Relaxed structures: AgNi8In3

Biaxial strain was applied to AgNi8In3 in the (10-10) plane. Positive strain is tensile. Indices refer to the conventional cell of the ordered crystal (R3m). On the cubic axes of the simpler crystal in which Ag and In aren't told apart, (10-10) is of the type {211}. The atoms and the rest of the lattice relaxed, so that the only stress is the imposed one.

AgNi8In3 (R3m), +0.5% biaxial strain in the (10-10) plane, relaxed in r2SCAN (VASP):
{"group": "Cm", "cell": {"a": 8.327, "b": 4.86, "c": 8.405, "beta": 109.22}, "sites": [["Ag", "2a", 0.1856, 0.5, 0.0563], ["In", "2a", 0.1898, 0, 0.5684], ["In", "2a", 0.3068, 0.5, 0.4218], ["In", "2a", 0.3169, 0, 0.951], ["Ni", "2a", 0.0003, 0.5, 0.5006], ["Ni", "2a", 0.2494, 0, 0.2518], ["Ni", "2a", 0.2505, 0.5, 0.7485], ["Ni", "2a", 0.5, 0.5, 0.9998], ["Ni", "4b", 0.0007, 0.2484, 0.2516], ["Ni", "4b", 0.4995, 0.2512, 0.7487]]}

AgNi8In3 (R3m), +0.5% biaxial strain in the (10-10) plane, relaxed in PBEsol (VASP):
{"group": "Cm", "cell": {"a": 8.289, "b": 4.837, "c": 8.37, "beta": 109.2}, "sites": [["Ag", "2a", 0.1855, 0.5, 0.0561], ["In", "2a", 0.1898, 0, 0.5685], ["In", "2a", 0.3065, 0.5, 0.421], ["In", "2a", 0.3171, 0, 0.9513], ["Ni", "2a", 0, 0, 0.9999], ["Ni", "2a", 0.0003, 0.5, 0.5007], ["Ni", "2a", 0.2493, 0, 0.2516], ["Ni", "2a", 0.2506, 0.5, 0.7488], ["Ni", "4b", 0.0005, 0.2485, 0.2513], ["Ni", "4b", 0.4997, 0.251, 0.7491]]}

AgNi8In3 (R3m), +1% biaxial strain in the (10-10) plane, relaxed in r2SCAN (VASP):
{"group": "Cm", "cell": {"a": 8.279, "b": 4.884, "c": 8.435, "beta": 108.99}, "sites": [["Ag", "2a", 0.1857, 0.5, 0.0563], ["In", "2a", 0.1902, 0, 0.5688], ["In", "2a", 0.3061, 0.5, 0.4211], ["In", "2a", 0.3168, 0, 0.9511], ["Ni", "2a", 0, 0, 0.9998], ["Ni", "2a", 0.0004, 0.5, 0.5006], ["Ni", "2a", 0.2492, 0, 0.2519], ["Ni", "2a", 0.2508, 0.5, 0.7485], ["Ni", "4b", 0.0003, 0.2483, 0.2514], ["Ni", "4b", 0.4998, 0.2511, 0.7489]]}

AgNi8In3 (R3m), +1% biaxial strain in the (10-10) plane, relaxed in PBEsol (VASP):
{"group": "Cm", "cell": {"a": 8.243, "b": 4.862, "c": 8.399, "beta": 108.95}, "sites": [["Ag", "2a", 0.1856, 0.5, 0.056], ["In", "2a", 0.1902, 0, 0.5689], ["In", "2a", 0.3058, 0.5, 0.4203], ["In", "2a", 0.3171, 0, 0.9515], ["Ni", "2a", 0.0001, 0, 0], ["Ni", "2a", 0.0004, 0.5, 0.5007], ["Ni", "2a", 0.2491, 0, 0.2517], ["Ni", "2a", 0.2509, 0.5, 0.7488], ["Ni", "4b", 0.0001, 0.2484, 0.2511], ["Ni", "4b", 0.0001, 0.2491, 0.7493]]}

AgNi8In3 (R3m), +1.5% biaxial strain in the (10-10) plane, relaxed in r2SCAN (VASP):
{"group": "Cm", "cell": {"a": 8.233, "b": 4.908, "c": 8.466, "beta": 108.76}, "sites": [["Ag", "2a", 0.1859, 0.5, 0.0562], ["In", "2a", 0.1907, 0, 0.5693], ["In", "2a", 0.3055, 0.5, 0.4204], ["In", "2a", 0.3168, 0, 0.9512], ["Ni", "2a", 0.0001, 0, 0.9998], ["Ni", "2a", 0.0005, 0.5, 0.5007], ["Ni", "2a", 0.2491, 0, 0.2519], ["Ni", "2a", 0.251, 0.5, 0.7485], ["Ni", "4b", 0.0001, 0.2489, 0.7491], ["Ni", "4b", 0.5, 0.2518, 0.2513]]}

AgNi8In3 (R3m), +1.5% biaxial strain in the (10-10) plane, relaxed in PBEsol (VASP):
{"group": "Cm", "cell": {"a": 8.199, "b": 4.886, "c": 8.429, "beta": 108.71}, "sites": [["Ag", "2a", 0.1857, 0.5, 0.0559], ["In", "2a", 0.1906, 0, 0.5694], ["In", "2a", 0.3051, 0.5, 0.4195], ["In", "2a", 0.317, 0, 0.9517], ["Ni", "2a", 0.0002, 0, 0], ["Ni", "2a", 0.0005, 0.5, 0.5008], ["Ni", "2a", 0.2489, 0, 0.2519], ["Ni", "2a", 0.2512, 0.5, 0.7487], ["Ni", "4b", 0.0005, 0.2491, 0.7496], ["Ni", "4b", 0.4997, 0.2516, 0.2509]]}

AgNi8In3 (R3m), +1.5% biaxial strain in the (10-10) plane, other dimensions held, relaxed in r2SCAN (VASP):
{"group": "Cm", "cell": {"a": 8.376, "b": 4.908, "c": 8.488, "beta": 109.2}, "sites": [["Ag", "2a", 0.1854, 0.5, 0.0555], ["In", "2a", 0.1903, 0, 0.5691], ["In", "2a", 0.306, 0.5, 0.4202], ["In", "2a", 0.3171, 0, 0.9522], ["Ni", "2a", 0.0004, 0.5, 0.5007], ["Ni", "2a", 0.2493, 0, 0.2521], ["Ni", "2a", 0.2507, 0.5, 0.7483], ["Ni", "2a", 0.5, 0.5, 0.9998], ["Ni", "4b", 0.0006, 0.2482, 0.2518], ["Ni", "4b", 0.4996, 0.2513, 0.7486]]}

AgNi8In3 (R3m), +1.5% biaxial strain in the (10-10) plane, other dimensions held, relaxed in PBEsol (VASP):
{"group": "Cm", "cell": {"a": 8.337, "b": 4.886, "c": 8.453, "beta": 109.19}, "sites": [["Ag", "2a", 0.1853, 0.5, 0.0553], ["In", "2a", 0.1903, 0, 0.5692], ["In", "2a", 0.3057, 0.5, 0.4192], ["In", "2a", 0.3173, 0, 0.9525], ["Ni", "2a", 0, 0, 0.9999], ["Ni", "2a", 0.0004, 0.5, 0.5008], ["Ni", "2a", 0.2492, 0, 0.2519], ["Ni", "2a", 0.2508, 0.5, 0.7487], ["Ni", "4b", 0.0004, 0.2483, 0.2515], ["Ni", "4b", 0.4999, 0.2511, 0.7491]]}
